Relaxed structures: InGaAl3As5

In InGaAl3As5, one Al atom in 12 (site 3 of 3) was replaced by Si, Zn or Ge. All runs used one cell of 40 atoms, in which the atoms and the lattice relaxed.

Si substituting for Al (site 3 of 3) in InGaAl3As5 (R3m), 1 in 12, relaxed in PBE:
{"group": "R3m", "cell": {"a": 8.257, "c": 50.313}, "sites": [["Al", "3a", 0, 0, 0.0022], ["Al", "3a", 0, 0, 0.7995], ["Al", "9b", 0.0011, 0.5005, 0.7989], ["Al", "9b", 0.0021, 0.5011, 0.0024], ["Al", "9b", 0.1676, 0.3352, 0.7345], ["As", "3a", 0, 0, 0.0516], ["As", "3a", 0, 0, 0.246], ["As", "3a", 0, 0, 0.4488], ["As", "3a", 0, 0, 0.6544], ["As", "3a", 0, 0, 0.8487], ["As", "9b", 0.0007, 0.5004, 0.4502], ["As", "9b", 0.0012, 0.5006, 0.2466], ["As", "9b", 0.0016, 0.5008, 0.0521], ["As", "9b", 0.1667, 0.3334, 0.9867], ["As", "9b", 0.1676, 0.3352, 0.1814], ["Ga", "3a", 0, 0, 0.1966], ["Ga", "9b", 0.0005, 0.5002, 0.1973], ["In", "3a", 0, 0, 0.6009], ["In", "9b", 0.1669, 0.3339, 0.9334], ["Si", "3a", 0, 0, 0.4004]]}

Zn substituting for Al (site 3 of 3) in InGaAl3As5 (R3m), 1 in 12, relaxed in PBE:
{"group": "R3m", "cell": {"a": 8.212, "c": 50.63}, "sites": [["Al", "3a", 0, 0, 0.2017], ["Al", "3a", 0, 0, 0.997], ["Al", "9b", 0.002, 0.501, 0.9969], ["Al", "9b", 0.0027, 0.5013, 0.2013], ["Al", "9b", 0.1686, 0.3372, 0.933], ["As", "3a", 0, 0, 0.1523], ["As", "3a", 0, 0, 0.347], ["As", "3a", 0, 0, 0.5501], ["As", "3a", 0, 0, 0.7533], ["As", "3a", 0, 0, 0.9481], ["As", "9b", 0.0003, 0.5001, 0.3462], ["As", "9b", 0.0007, 0.5003, 0.5503], ["As", "9b", 0.001, 0.5005, 0.7538], ["As", "9b", 0.1672, 0.3345, 0.4853], ["As", "9b", 0.1674, 0.3347, 0.2817], ["Ga", "3a", 0, 0, 0.8023], ["Ga", "9b", 0.0001, 0.5001, 0.8028], ["In", "3a", 0, 0, 0.3992], ["In", "9b", 0.1669, 0.3338, 0.7319], ["Zn", "3a", 0, 0, 0.5991]]}

Ge substituting for Al (site 3 of 3) in InGaAl3As5 (R3m), 1 in 12, relaxed in PBE:
{"group": "R3m", "cell": {"a": 8.266, "c": 50.456}, "sites": [["Al", "3a", 0, 0, 0.0023], ["Al", "3a", 0, 0, 0.7994], ["Al", "9b", 0.0018, 0.5009, 0.7993], ["Al", "9b", 0.1669, 0.3337, 0.3353], ["Al", "9b", 0.1676, 0.3353, 0.7345], ["As", "3a", 0, 0, 0.0516], ["As", "3a", 0, 0, 0.2466], ["As", "3a", 0, 0, 0.4507], ["As", "3a", 0, 0, 0.6532], ["As", "3a", 0, 0, 0.8484], ["As", "9b", 0.0001, 0.5, 0.6534], ["As", "9b", 0.0003, 0.5001, 0.4502], ["As", "9b", 0.1668, 0.3337, 0.5798], ["As", "9b", 0.1669, 0.3337, 0.1818], ["As", "9b", 0.1712, 0.3423, 0.3847], ["Ga", "3a", 0, 0, 0.1974], ["Ga", "9b", 0.1668, 0.3336, 0.5307], ["Ge", "3a", 0, 0, 0.4003], ["In", "3a", 0, 0, 0.6], ["In", "9b", 0, 0.5, 0.6002]]}
